Relaxed structures: MgF2

Biaxial strain was applied to MgF2 in the (001) plane. Positive strain is tensile. The atoms and the rest of the lattice relaxed, so that the only stress is the imposed one.

MgF2 (P42/mnm), relaxed in PBEsol+D3 (GPAW):
{"group": "P4_2/mnm", "cell": {"a": 4.608, "c": 3.047}, "sites": [["F", "4f", 0.1971, 0.8029, 0.5], ["Mg", "2a", 0, 0, 0]]}

MgF2 (P42/mnm), relaxed in r2SCAN+D3(BJ) (VASP):
{"group": "P4_2/mnm", "cell": {"a": 4.589, "c": 3.027}, "sites": [["F", "4f", 0.1973, 0.8027, 0.5], ["Mg", "2a", 0, 0, 0]]}

MgF2 (P42/mnm), -1% biaxial strain in the (001) plane, relaxed in r2SCAN (VASP):
{"group": "P4_2/mnm", "cell": {"a": 4.559, "c": 3.055}, "sites": [["F", "4f", 0.1969, 0.8031, 0.5], ["Mg", "2a", 0, 0, 0]]}

MgF2 (P42/mnm), -1% biaxial strain in the (001) plane, relaxed in r2SCAN+D3(BJ) (VASP):
{"group": "P4_2/mnm", "cell": {"a": 4.543, "c": 3.047}, "sites": [["F", "4f", 0.197, 0.803, 0.5], ["Mg", "2a", 0, 0, 0]]}

MgF2 (P42/mnm), -1% biaxial strain in the (001) plane, relaxed in optB88-vdW (SIESTA):
{"group": "P4_2/mnm", "cell": {"a": 4.613, "c": 3.135}, "sites": [["F", "4f", 0.1961, 0.8039, 0.5], ["Mg", "2a", 0, 0, 0]]}

MgF2 (P42/mnm), -2% biaxial strain in the (001) plane, relaxed in r2SCAN (VASP):
{"group": "P4_2/mnm", "cell": {"a": 4.513, "c": 3.076}, "sites": [["F", "4f", 0.1966, 0.8034, 0.5], ["Mg", "2a", 0, 0, 0]]}

MgF2 (P42/mnm), -2% biaxial strain in the (001) plane, relaxed in PBEsol (VASP):
{"group": "P4_2/mnm", "cell": {"a": 4.533, "c": 3.097}, "sites": [["F", "4f", 0.1962, 0.8038, 0.5], ["Mg", "2a", 0, 0, 0]]}

MgF2 (P42/mnm), -2% biaxial strain in the (001) plane, relaxed in r2SCAN+D3(BJ) (VASP):
{"group": "P4_2/mnm", "cell": {"a": 4.497, "c": 3.068}, "sites": [["F", "4f", 0.1966, 0.8034, 0.5], ["Mg", "2a", 0, 0, 0]]}

MgF2 (P42/mnm), -2% biaxial strain in the (001) plane, relaxed in optB88-vdW (SIESTA):
{"group": "P4_2/mnm", "cell": {"a": 4.566, "c": 3.16}, "sites": [["F", "4f", 0.1955, 0.8045, 0.5], ["Mg", "2a", 0, 0, 0]]}

MgF2 (P42/mnm), -3% biaxial strain in the (001) plane, relaxed in r2SCAN (VASP):
{"group": "P4_2/mnm", "cell": {"a": 4.467, "c": 3.099}, "sites": [["F", "4f", 0.1961, 0.8039, 0.5], ["Mg", "2a", 0, 0, 0]]}

MgF2 (P42/mnm), -3% biaxial strain in the (001) plane, relaxed in PBEsol (VASP):
{"group": "P4_2/mnm", "cell": {"a": 4.487, "c": 3.12}, "sites": [["F", "4f", 0.1957, 0.8043, 0.5], ["Mg", "2a", 0, 0, 0]]}

MgF2 (P42/mnm), -3% biaxial strain in the (001) plane, relaxed in PBEsol+D3 (GPAW):
{"group": "P4_2/mnm", "cell": {"a": 4.469, "c": 3.115}, "sites": [["F", "4f", 0.1958, 0.8042, 0.5], ["Mg", "2a", 0, 0, 0]]}

MgF2 (P42/mnm), -3% biaxial strain in the (001) plane, relaxed in r2SCAN+D3(BJ) (VASP):
{"group": "P4_2/mnm", "cell": {"a": 4.451, "c": 3.091}, "sites": [["F", "4f", 0.1961, 0.8039, 0.5], ["Mg", "2a", 0, 0, 0]]}

MgF2 (P42/mnm), -3% biaxial strain in the (001) plane, relaxed in optB88-vdW (SIESTA):
{"group": "P4_2/mnm", "cell": {"a": 4.52, "c": 3.182}, "sites": [["F", "4f", 0.1952, 0.8048, 0.5], ["Mg", "2a", 0, 0, 0]]}

MgF2 (P42/mnm), -3% biaxial strain in the (001) plane, other dimensions held, relaxed in r2SCAN (VASP):
{"group": "P4_2/mnm", "cell": {"a": 4.467, "c": 3.035}, "sites": [["F", "4f", 0.197, 0.803, 0.5], ["Mg", "2a", 0, 0, 0]]}

MgF2 (P42/mnm), -3% biaxial strain in the (001) plane, other dimensions held, relaxed in PBEsol (VASP):
{"group": "P4_2/mnm", "cell": {"a": 4.487, "c": 3.055}, "sites": [["F", "4f", 0.1967, 0.8033, 0.5], ["Mg", "2a", 0, 0, 0]]}

MgF2 (P42/mnm), -3% biaxial strain in the (001) plane, other dimensions held, relaxed in r2SCAN+D3(BJ) (VASP):
{"group": "P4_2/mnm", "cell": {"a": 4.451, "c": 3.027}, "sites": [["F", "4f", 0.1971, 0.8029, 0.5], ["Mg", "2a", 0, 0, 0]]}

MgF2 (P42/mnm), -3% biaxial strain in the (001) plane, other dimensions held, relaxed in optB88-vdW (SIESTA):
{"group": "P4_2/mnm", "cell": {"a": 4.52, "c": 3.113}, "sites": [["F", "4f", 0.196, 0.804, 0.5], ["Mg", "2a", 0, 0, 0]]}
